Relaxed structures: MgTe

One point defect at a time was put into MgTe: Te vacancy; Te interstitial. The perfect cell has 36 atoms. Its lattice was held, and the atoms relaxed.

A neutral Te interstitial in MgTe (P63mc), 36-atom cell, relaxed in PBE (VASP):
37
Lattice="-7.499 3.9899 6.9107 7.499 7.9798 0 -7.499 3.9899 -6.9107" pbc="T T T"
Mg -7.524 5.297 -4.568
Te -2.884 5.258 -4.568
Mg -3.636 10.598 -4.568
Te 0.897 10.628 -4.568
Te -6.179 11.094 -3.153
Te 1 6.615 -2.432
Mg -11.335 6.582 -2.273
Te -6.565 6.617 -2.284
Mg -3.747 6.628 -2.263
Te -2.704 9.218 -2.265
Te 4.619 9.269 -2.256
Mg 0.089 9.286 -2.224
Mg -7.651 9.128 -1.958
Mg -0.152 5.138 -0.269
Mg -3.836 2.592 0.048
Te 4.795 5.228 0.039
Te -2.899 5.252 0.029
Mg -7.566 5.398 0.024
Mg -3.665 10.543 0.026
Mg -11.246 10.618 0.037
Te 0.875 10.792 0.023
Mg -7.41 13.276 -0.002
Te -2.881 13.259 0.03
Te 0.934 2.627 0.058
Te -6.499 10.604 0.205
Te 1.32 7.104 0.927
Mg -11.305 6.587 2.342
Te -6.568 6.64 2.342
Mg -3.732 6.63 2.342
Mg -7.592 9.223 2.342
Te -2.731 9.239 2.343
Te 4.684 9.308 2.342
Mg 0.077 9.362 2.342
Te -2.899 5.252 4.656
Mg -7.566 5.398 4.661
Mg -3.665 10.543 4.659
Te 0.875 10.792 4.662
